Computed properties of In3BSbPAs2 (Cm)

This crystal was derived from In3GaP2As2 (Cm; itself made from InP by substitution) by replacing 50% of the P by Sb in an ordered pattern, then replacing Ga by B.

How was it computed?
r2SCAN: meta-GGA DFT (our DFT code), gave the structure
PBEsol: plane-wave DFT (our DFT code), relaxed for itself

Computing times, on virtual CPUs of a shared AMD EPYC server
Method | k-points | One run
r2SCAN (our DFT code) | 8×8×5 | 3 min on 1 CPU
PBEsol (our DFT code) | 8×8×5 | 90 s on 1 CPU
HISS (our DFT code) | 8×8×5 | 1.8 min on 8 CPUs
HSE06 (our DFT code) | 8×8×5 | 98 s on 8 CPUs
One run is the wall time to compute the 8-atom cell from scratch, at fixed geometry with those k-points, plus any analysis of its bands, orbitals and charges, which differs between methods.

The formation energy's elemental references include orthorhombic P. The hardness isn't simulated, but is estimated as 0.151 times the shear modulus, by Teter's empirical rule. In tests on known covalent crystals, that was typically within 20% of the measured hardness, and at times 50% off. It leaves out the hardening of real samples by alloying, dopants and other defects.

Where are the atoms?
{"space_group": "Cm (No. 8)", "abc_angstrom": [13.614, 4.122, 7.244], "angles": [90, 98.41, 90], "sites": [["Sb", "2a", 0.4453, 0, 0.8114], ["P", "2a", 0.6907, 0, 0.5054], ["B", "2a", 0.7516, 0, 0.2699], ["As", "2a", 0.906, 0, 0.3103], ["As", "2a", 0.2051, 0, 0.1136], ["In", "2a", 0.0111, 0, 0.0393], ["In", "2a", 0.2392, 0, 0.7338], ["In", "2a", 0.501, 0, 0.4664]]}

What does the calculation predict?
Method | Formation energy (eV/atom) | Volume per atom (Å³) | Bulk modulus (GPa) | Vickers hardness estimate (GPa)
r2SCAN | −0.023 | 25.13 | n/a | n/a
PBEsol | 0.103 | 24.64 | 59 | 3.6

It has no band gap in r2SCAN. It has none in HSE06 either. r2SCAN-L in the program VASP has no result, as it failed a test of convergence.

What is known of its stability?
At 0 K, r2SCAN finds no imaginary vibration at the zone centre.